Relaxed structures: CdZnSSe

A uniaxial stress strained CdZnSSe along [0001]. Positive strain is tensile. Indices refer to the conventional cell of the ordered crystal (R3m). The atoms and the rest of the lattice relaxed, so that the only stress is the imposed one.

CdZnSSe (R3m), relaxed in r2SCAN (VASP):
{"group": "R3m", "cell": {"a": 4.046, "c": 20.306}, "sites": [["Cd", "3a", 0, 0, 0.0002], ["S", "3a", 0, 0, 0.1249], ["Se", "3a", 0, 0, 0.6112], ["Zn", "3a", 0, 0, 0.491]]}

CdZnSSe (R3m), -1.5% uniaxial strain along [0001], relaxed in r2SCAN (VASP):
{"group": "R3m", "cell": {"a": 4.065, "c": 20.002}, "sites": [["Cd", "3a", 0, 0, 0.9996], ["S", "3a", 0, 0, 0.1255], ["Se", "3a", 0, 0, 0.6117], ["Zn", "3a", 0, 0, 0.4904]]}

CdZnSSe (R3m), -1.5% uniaxial strain along [0001], relaxed in PBEsol (Quantum ESPRESSO):
{"group": "R3m", "cell": {"a": 4.036, "c": 19.838}, "sites": [["Cd", "3a", 0, 0, 0.0002], ["S", "3a", 0, 0, 0.8743], ["Se", "3a", 0, 0, 0.3882], ["Zn", "3a", 0, 0, 0.51]]}

CdZnSSe (R3m), -3% uniaxial strain along [0001], relaxed in r2SCAN (VASP):
{"group": "R3m", "cell": {"a": 4.086, "c": 19.697}, "sites": [["Cd", "3a", 0, 0, 0.9989], ["S", "3a", 0, 0, 0.1263], ["Se", "3a", 0, 0, 0.6124], ["Zn", "3a", 0, 0, 0.4897]]}

CdZnSSe (R3m), -3% uniaxial strain along [0001], relaxed in PBEsol (Quantum ESPRESSO):
{"group": "R3m", "cell": {"a": 4.057, "c": 19.536}, "sites": [["Cd", "3a", 0, 0, 0.0009], ["S", "3a", 0, 0, 0.8736], ["Se", "3a", 0, 0, 0.3875], ["Zn", "3a", 0, 0, 0.5108]]}

CdZnSSe (R3m), -4.5% uniaxial strain along [0001], relaxed in r2SCAN (VASP):
{"group": "R3m", "cell": {"a": 4.108, "c": 19.393}, "sites": [["Cd", "3a", 0, 0, 0.9982], ["S", "3a", 0, 0, 0.1271], ["Se", "3a", 0, 0, 0.6131], ["Zn", "3a", 0, 0, 0.4889]]}

CdZnSSe (R3m), -4.5% uniaxial strain along [0001], relaxed in PBEsol (Quantum ESPRESSO):
{"group": "R3m", "cell": {"a": 4.078, "c": 19.234}, "sites": [["Cd", "3a", 0, 0, 0.9984], ["S", "3a", 0, 0, 0.1273], ["Se", "3a", 0, 0, 0.6131], ["Zn", "3a", 0, 0, 0.4884]]}

CdZnSSe (R3m), -4.5% uniaxial strain along [0001], other dimensions held, relaxed in r2SCAN (VASP):
{"group": "R3m", "cell": {"a": 4.046, "c": 19.393}, "sites": [["Cd", "3a", 0, 0, 0.0009], ["S", "3a", 0, 0, 0.873], ["Se", "3a", 0, 0, 0.3877], ["Zn", "3a", 0, 0, 0.5112]]}

CdZnSSe (R3m), -4.5% uniaxial strain along [0001], other dimensions held, relaxed in PBEsol (Quantum ESPRESSO):
{"group": "R3m", "cell": {"a": 4.016, "c": 19.234}, "sites": [["Cd", "3a", 0, 0, 0.9994], ["S", "3a", 0, 0, 0.1273], ["Se", "3a", 0, 0, 0.6123], ["Zn", "3a", 0, 0, 0.4883]]}
